Relaxed structures: Ta3Nb2C5

One point defect at a time was put into Ta3Nb2C5: C vacancy (site 1 of 3); C vacancy (site 2 of 3); Ta-on-Nb antisite. The perfect cell has 30 atoms. Its lattice was held, and the atoms relaxed.

A neutral C vacancy (site 1 of 3) in Ta3Nb2C5 (C2/m), 30-atom cell, relaxed in PBEsol (VASP):
29
Lattice="-5.2146 -4.7145 0 -5.2146 4.7145 0 3.7924 0 -6.7016" pbc="T T T"
Ta -6.593 0 -6.638
C -2.813 -3.151 -6.042
C -2.827 0 -6.016
C -2.813 3.151 -6.042
Nb -4.272 -1.616 -5.373
Nb 0.956 0 -5.389
Nb -4.272 1.616 -5.373
C -0.497 -1.56 -4.668
C -5.7 0 -4.697
C -0.497 1.56 -4.668
Ta -1.941 0 -4.083
Ta -1.92 -3.141 -4.012
Ta -1.92 3.141 -4.012
C -3.32 -1.57 -3.344
C 1.889 0 -3.341
C -3.32 1.57 -3.344
Ta -4.686 -3.098 -2.722
Ta -4.733 0 -2.667
Ta -4.686 3.098 -2.722
C -6.15 -1.584 -2.019
C -6.15 1.584 -2.019
Nb -2.419 -1.624 -1.288
Nb -7.579 0 -1.335
Nb -2.419 1.624 -1.288
C -3.809 -3.148 -0.682
C -3.808 0 -0.681
C -3.809 3.148 -0.682
Ta -5.203 -1.583 -0.005
Ta -5.203 1.583 -0.005

A neutral C vacancy (site 2 of 3) in Ta3Nb2C5 (C2/m), 30-atom cell, relaxed in PBEsol (VASP):
29
Lattice="-5.2146 -4.7145 0 -5.2146 4.7145 0 3.7924 0 -6.7016" pbc="T T T"
Ta -1.472 -1.621 -6.666
Ta -1.472 1.621 -6.666
C -2.826 -3.147 -6.035
C -2.817 0 -6.034
C -2.826 3.147 -6.035
Nb -4.252 -1.575 -5.38
Nb -4.252 1.575 -5.38
Nb 0.981 0 -5.321
C -0.477 -1.563 -4.696
C -5.701 0 -4.67
C -0.477 1.563 -4.696
Ta -1.905 -3.107 -4.014
Ta -1.913 0 -4.015
Ta -1.905 3.107 -4.014
C 1.892 0 -3.366
C -3.33 -1.562 -3.337
C -3.33 1.562 -3.337
Ta -4.741 -3.135 -2.68
Ta -4.777 0 -2.745
Ta -4.741 3.135 -2.68
C -6.149 -1.566 -2.01
C -0.941 0 -2.014
C -6.149 1.566 -2.01
Nb -2.318 -1.628 -1.368
Nb -2.318 1.628 -1.368
Nb -7.583 0 -1.312
C -3.81 -3.133 -0.672
C -3.81 3.133 -0.672
Ta 0.003 0 -0.009
